Ti3Mo2Co (P4/mmm)

The starting structure is a calculated one from the Alexandria database (agm005706288).

We optimised the atoms and lattice with plane-wave r2SCAN in our DFT code, keeping the symmetry. We then ran PBEsol+SOC (VASP) on the result. For comparison we relaxed it with PBEsol (our DFT code).

Computing times, on virtual CPUs of a shared AMD EPYC server
Method | k-points | One run
r2SCAN (our DFT code) | 13×13×5 | 63 s on 1 CPU
r2SCAN (VASP) | 13×13×5 | not given
PBEsol (our DFT code) | 13×13×5 | 43 s on 1 CPU
PBEsol+SOC (VASP) | 13×13×5 | not given
LAK (VASP) | 13×13×5 | not given
mBEEF (VASP) | 13×13×5 | not given
One run is the wall time to compute the 6-atom cell from scratch, at fixed geometry with those k-points, plus any analysis of its bands, orbitals and charges, which differs between methods.

r2SCAN tends to overstate a metal's moments. The density of states is a broadened average over interpolated bands, and can be 20% or more from the value at the Fermi level itself. The spins were started parallel, and another order may lie lower.

Property | Method and value
Formation energy (eV/atom) | r2SCAN gives −0.157, PBEsol gives −0.189
Spin moment per atom (μB) | r2SCAN gives 0.03, PBEsol gives 0.04, PBEsol+SOC gives 0.04
Volume per atom (Å³) | r2SCAN gives 14.92, PBEsol gives 14.44
Bulk modulus (GPa) | PBEsol gives 185
Density of states at E_F (states/eV per atom) | r2SCAN gives 1.02, PBEsol gives 1.08, PBEsol+SOC gives 1.12
Shear modulus (GPa) | PBEsol gives 39

It has no band gap in r2SCAN, and the states at the Fermi level are mainly Ti d and Mo d. The force field EAM disagrees on the shear modulus, giving 68 GPa. The hybrid HSE06 in our DFT code has no result, as its electronic state failed the program's own checks. The hybrid HSE12 in our DFT code has no result, as its electronic state failed the program's own checks.

At 0 K, r2SCAN finds no imaginary vibration at the zone centre.

The crystal is tetragonal (P4/mmm). Its primitive cell in fractional coordinates:
a, b, c = 3.096, 3.096, 9.341 Å; α, β, γ = 90°, 90°, 90°
Ti 0 0 0
Ti 0 0 0.3419
Ti 0 0 0.6581
Co 0.5 0.5 0.5
Mo 0.5 0.5 0.1715
Mo 0.5 0.5 0.8285